Triclinic Li2FeNiF6 from first principles

The starting structure is that of LiNiF3 (R-3), with the Ni on one of its sites replaced by Fe.

VASP relaxed the atoms and the lattice in PBE+U, with PBE PAW potentials (Li_sv, F, Fe_pv, Ni_pv), a 520 eV cutoff, Gaussian smearing of 0.05 eV, U = 5.3 eV on Fe d, U = 6.2 eV on Ni d and 5×5×5 k-points along the computed cell's own vectors. r2SCAN was run once at that geometry, with no U, from the same starting spins. The spins are collinear and spin–orbit coupling is left out, so no moment has an orbital part. An atom's moment is the part within a sphere round it, so the atoms' moments needn't add up to the cell's. In a test, such moments on V to Ni lay typically 0.2 to 0.4 μB from measured ordered moments. In a test, a search of spin orders like the one below ended with antiparallel spins for three in four known antiferromagnets, and with parallel ones for seven in eight ferromagnets.

Computing times, on virtual CPUs of a shared server
Method | k-points | Work | Runs | Total CPU time
PBE+U (VASP) | 5×5×5 | 1 cell of 10 atoms, relaxed | 21 | 16 h
r2SCAN (VASP) | 5×5×5 | 1 cell of 10 atoms, fixed geometry | 1 | 67 min
A total includes any relaxation, mostly from another method's geometry, and further runs for band edges, spin states, other properties or references, whose cells and meshes can differ.

The PBE+U formation energy is against the pure elements, each relaxed by the same method but with no U on Fe or Ni. It includes the fitted corrections of Wang et al. (2021) that the Materials Project uses: −0.462 eV for each F, −2.256 eV for each Fe and −2.541 eV for each Ni. In a test on known compounds, such values lay typically 0.05 eV per atom from measured enthalpies, and over 0.18 in one case of ten. It doesn't show whether the crystal is stable against other compounds.

Net spin moment of the 10-atom cell: PBE+U gives 2.00 μB, r2SCAN gives 2.00 μB
Formation energy: PBE+U gives −2.743 eV/atom
Volume: PBE+U gives 11.10 Å³ per atom

In PBE+U the state given has antiparallel spins that don't cancel, and a gap at the computed k-points. Its spins started with sizes of 5 μB on Fe and 3 μB on Ni. The crystal was first relaxed from a start with parallel spins, and two other patterns of signs were then tried at that geometry. The lower lay 14 meV per atom of Fe or Ni below the first state, so it was relaxed in its turn and was taken further. The first had parallel spins, with a net moment of 6.00 μB for this cell. An order that wasn't tried may lie lower. While the symmetry was kept, the lowest of these states had partly filled d levels and no gap. So it was relaxed again with no symmetry, which lets the d orbitals fill otherwise. That lowered it by 114 meV per atom, and gave the structure and values here. The orders weren't compared again. Any distortions of under 0.02 Å were then averaged out. The crystal started in the space group R-3 and ended in P-1. That change may belong to this one state at 0 K, and need not be seen in a sample.

The crystal is triclinic, P-1 (No. 2), with a = 5.191 Å, b = 5.221 Å, c = 5.568 Å, α = 91.1°, β = 117.1°, γ = 119.6°. These and the sites are of the conventional cell, and the computed one has 10 atoms.

Element | Site | Position | Spin moment in PBE+U (μB) | Spin moment in r2SCAN (μB)
Li | 2i | 0.0879, 0.7999, 0.3788 | 0.00 | 0.00
F | 2i | 0.3738, 0.7808, 0.2645 | −0.01 | −0.01
F | 2i | 0.6680, 0.3983, 0.2663 | 0.00 | 0.01
F | 2i | 0.9836, 0.0946, 0.2655 | 0.00 | −0.01
Fe | 1h | 1/2, 1/2, 1/2 | 3.78 | 3.68
Ni | 1d | 1/2, 0, 0 | −1.84 | −1.75